Relaxed structures: ZrTiAs2Te2

Films of ZrTiAs2Te2 with (100) faces were cut to different thicknesses. Each has the bulk's composition, and bare surfaces. Indices refer to the conventional cell of the ordered crystal (Imm2). The in-plane lattice was held at the bulk's, and all atoms relaxed.

The (100) surface of ZrTiAs2Te2 (Imm2), 3.6 Å film, relaxed in PBEsol:
12
Lattice="5.3021 0 0 0 13.1056 0 0 0 14.8013" pbc="T T F"
Te 0 2.559 5.986
Te 0 7.523 5.967
As 1.235 11.469 6.766
As 4.067 11.469 6.766
Zr 2.651 7.022 7.04
Ti 2.651 2.991 7.094
Ti 0 9.544 7.707
Zr 0 0.469 7.761
As 1.416 4.917 8.035
As 3.886 4.917 8.035
Te 2.651 0.97 8.834
Te 2.651 9.112 8.815

The (100) surface of ZrTiAs2Te2 (Imm2), 5.4 Å film, relaxed in PBEsol:
18
Lattice="5.3021 0 0 0 13.1056 0 0 0 16.6025" pbc="T T F"
Te 0 2.571 6.003
Te 0 7.558 5.991
Zr 2.651 6.503 6.61
Ti 2.651 3.454 6.725
As 1.285 11.48 7.079
As 4.017 11.48 7.079
Zr 0 0.558 8.301
Te 2.651 1.354 8.301
As 1.28 4.934 8.301
As 4.022 4.934 8.301
Te 2.651 8.67 8.301
Ti 0 9.453 8.301
As 1.285 11.48 9.523
As 4.017 11.48 9.523
Ti 2.651 3.454 9.878
Zr 2.651 6.503 9.992
Te 0 2.571 10.599
Te 0 7.558 10.611

The (100) surface of ZrTiAs2Te2 (Imm2), 7.2 Å film, relaxed in PBEsol:
24
Lattice="5.3021 0 0 0 13.1056 0 0 0 18.4038" pbc="T T F"
Te 0 7.382 6.047
Te 0 2.687 6.186
As 1.316 11.466 6.576
As 3.986 11.466 6.576
Zr 2.651 6.531 6.804
Ti 2.651 3.418 6.961
Zr 0 0.171 8.077
Ti 0 9.868 8.11
Te 2.651 8.862 8.237
Te 2.651 1.224 8.37
As 1.308 4.943 8.527
As 3.994 4.943 8.527
As 1.343 11.496 9.877
As 3.96 11.496 9.877
Te 0 7.777 10.034
Te 0 2.309 10.166
Ti 2.651 3.315 10.294
Zr 2.651 6.723 10.327
Ti 0 9.971 11.442
Zr 0 13.084 11.599
As 1.335 4.913 11.828
As 3.967 4.913 11.828
Te 2.651 9.24 12.218
Te 2.651 0.829 12.357
